Trigonal Ta4W4NbMo3P12 from first principles

This crystal was derived from TaWMoP3 (P3m1; itself made from MoP by substitution) by replacing 25% of the Mo by Nb in an ordered pattern.

Method
r2SCAN: meta-GGA DFT (our DFT code), gave the structure
PET-MAD-S 1.6: machine-learned potential, relaxed for itself

Computing times, on virtual CPUs of a shared Intel Xeon (Granite Rapids) server
Method | k-points | One run
r2SCAN (our DFT code) | 5×5×3 | 3 min on 2 CPUs
r2SCAN (GPAW) | 5×5×3 | not given
r2SCAN+D3(BJ)-ATM (our DFT code) | 5×5×3 | 1.9 min on 1 CPU
PET-MAD-S 1.6 | n/a | under 1 s on 1 CPU
One run is the wall time to compute the 24-atom cell from scratch, at fixed geometry with those k-points, plus any analysis of its bands, orbitals and charges, which differs between methods.

The density of states is a broadened average over interpolated bands, and can be 20% or more from the value at the Fermi level itself. The formation energy's elemental references include orthorhombic P.

Properties
Property | r2SCAN | PET-MAD-S 1.6
Formation energy (eV/atom) | −0.739 | −0.725
Volume per atom (Å³) | 14.98 | 14.99
Bulk modulus (GPa) | n/a | 199
Density of states within 0.4 eV of E_F (states/eV per atom) | 0.38 | n/a

It has no band gap in r2SCAN, and the states at the Fermi level are mainly Ta d, W d and Mo d.

Stability
At 0 K, PET-MAD-S 1.6 finds no imaginary vibration at the zone centre.

Structure
data_Ta4W4NbMo3P12
_symmetry_space_group_name_H-M 'P3m1'
_symmetry_Int_Tables_number 156
_cell_length_a 6.532
_cell_length_b 6.532
_cell_length_c 9.733
_cell_angle_alpha 90
_cell_angle_beta 90
_cell_angle_gamma 120
loop_
_atom_site_label
_atom_site_fract_x
_atom_site_fract_y
_atom_site_fract_z
P1 0 0 0.8271
P2 0.0001 0.5001 0.8269
P3 0 0 0.4996
P4 0.5013 0.0027 0.5021
P5 0 0 0.1724
P6 0.5014 0.0028 0.1706
Nb1 0.3333 0.6667 0.3368
Mo1 0.3347 0.1673 0.337
Ta1 0.3333 0.6667 0.9999
Ta2 0.3327 0.1664 0.9994
W1 0.3333 0.6667 0.6642
W2 0.3323 0.1661 0.6639